Relaxed structures: Sc3ZnN

The amount of Mo in Sc3ZnN was varied, by putting it in place of one Sc atom (13-fold site) in cells of 40 and 10 atoms. In each cell the atoms and the lattice relaxed.

Sc3ZnN (Imma), relaxed in MS0 (VASP):
{"group": "Imma", "cell": {"a": 6.235, "b": 8.774, "c": 6.216}, "sites": [["N", "4a", 0, 0, 0], ["Sc", "4e", 0, 0.25, 0.0565], ["Sc", "8g", 0.25, 0.0283, 0.75], ["Zn", "4e", 0, 0.25, 0.5047]]}

Sc3ZnN (Imma), relaxed in HSE06 (our DFT code):
{"group": "Imma", "cell": {"a": 6.218, "b": 8.746, "c": 6.194}, "sites": [["N", "4a", 0, 0, 0], ["Sc", "4e", 0, 0.25, 0.9529], ["Sc", "8g", 0.25, 0.0235, 0.25], ["Zn", "4e", 0, 0.25, 0.4977]]}

Mo substituting for Sc (13-fold site) in Sc3ZnN (Imma), 4.17% Mo, relaxed in PBEsol (our DFT code):
{"group": "Fmm2", "cell": {"a": 12.292, "b": 17.191, "c": 12.252}, "sites": [["Mo", "4a", 0, 0, 0.8606], ["N", "8c", 0, 0.1248, 0.374], ["N", "8c", 0, 0.1251, 0.8765], ["N", "16e", 0.2491, 0.1247, 0.6246], ["Sc", "4a", 0, 0, 0.3463], ["Sc", "8b", 0.25, 0.25, 0.1011], ["Sc", "8c", 0, 0.2479, 0.8981], ["Sc", "8d", 0.2491, 0, 0.149], ["Sc", "16e", 0.1228, 0.1316, 0.7507], ["Sc", "16e", 0.1244, 0.1098, 0.9983], ["Sc", "16e", 0.1248, 0.1135, 0.4992], ["Sc", "16e", 0.1255, 0.1387, 0.2494], ["Zn", "4a", 0, 0, 0.1223], ["Zn", "4a", 0, 0, 0.6336], ["Zn", "8b", 0.25, 0.25, 0.373], ["Zn", "8c", 0, 0.2473, 0.627], ["Zn", "8d", 0.2467, 0, 0.8758]]}

Mo substituting for Sc (13-fold site) in Sc3ZnN (Imma), 4.17% Mo, relaxed in r2SCAN (our DFT code):
{"group": "Fmm2", "cell": {"a": 12.38, "b": 17.347, "c": 12.36}, "sites": [["Mo", "4a", 0, 0, 0.8627], ["N", "8c", 0, 0.1246, 0.374], ["N", "8c", 0, 0.1261, 0.8764], ["N", "16e", 0.2493, 0.1245, 0.6248], ["Sc", "4a", 0, 0, 0.3502], ["Sc", "8b", 0.25, 0.25, 0.1049], ["Sc", "8c", 0, 0.248, 0.8946], ["Sc", "8d", 0.2493, 0, 0.1454], ["Sc", "16e", 0.1227, 0.1298, 0.7509], ["Sc", "16e", 0.1242, 0.1113, 0.9979], ["Sc", "16e", 0.125, 0.1156, 0.4993], ["Sc", "16e", 0.1256, 0.1372, 0.2493], ["Zn", "4a", 0, 0, 0.1229], ["Zn", "4a", 0, 0, 0.6328], ["Zn", "8b", 0.25, 0.25, 0.374], ["Zn", "8c", 0, 0.2476, 0.6264], ["Zn", "8d", 0.2471, 0, 0.8753]]}

Mo substituting for Sc (13-fold site) in Sc3ZnN (Imma), 4.17% Mo, relaxed in HSE06 (our DFT code):
{"group": "Fmm2", "cell": {"a": 12.389, "b": 17.407, "c": 12.392}, "sites": [["Mo", "4a", 0, 0, 0.1293], ["N", "8c", 0, 0.1246, 0.6254], ["N", "8c", 0, 0.127, 0.1245], ["N", "16e", 0.2498, 0.1244, 0.3751], ["Sc", "4a", 0, 0, 0.634], ["Sc", "8b", 0.25, 0.25, 0.382], ["Sc", "8c", 0, 0.2478, 0.1182], ["Sc", "8d", 0.2495, 0, 0.8677], ["Sc", "16e", 0.1226, 0.1233, 0.2482], ["Sc", "16e", 0.1233, 0.117, 0.0024], ["Sc", "16e", 0.1253, 0.1231, 0.5], ["Sc", "16e", 0.1254, 0.1307, 0.7505], ["Zn", "4a", 0, 0, 0.3704], ["Zn", "4a", 0, 0, 0.8769], ["Zn", "8b", 0.25, 0.25, 0.1248], ["Zn", "8c", 0, 0.249, 0.3746], ["Zn", "8d", 0.2472, 0, 0.1251]]}

Mo substituting for Sc (13-fold site) in Sc3ZnN (Imma), 16.7% Mo, relaxed in PBEsol (our DFT code):
10
Lattice="0 0 6.1124 3.0466 4.2026 3.0562 -3.0466 4.2026 3.0562" pbc="T T T"
Zn 0 2.101 2.977
Sc -1.533 4.104 4.606
Sc 1.533 4.104 4.606
Sc 0 6.304 5.952
N 0 4.213 6.116
N 0 8.395 6.116
Mo 0 2.101 6.253
Sc -1.513 4.301 7.662
Sc 1.513 4.301 7.662
Zn 0 6.304 9.174

Mo substituting for Sc (13-fold site) in Sc3ZnN (Imma), 16.7% Mo, relaxed in MS0 (VASP):
10
Lattice="0 0 6.1693 3.0811 4.2718 3.0846 -3.0811 4.2718 3.0846" pbc="T T T"
Zn 0 2.136 3.042
Sc -1.544 4.226 4.637
Sc 1.544 4.226 4.637
Sc 0 6.408 6.099
Mo 0 2.136 6.232
N 0 4.301 6.172
N 0 8.514 6.172
Sc -1.537 4.317 7.722
Sc 1.537 4.317 7.722
Zn 0 6.408 9.257
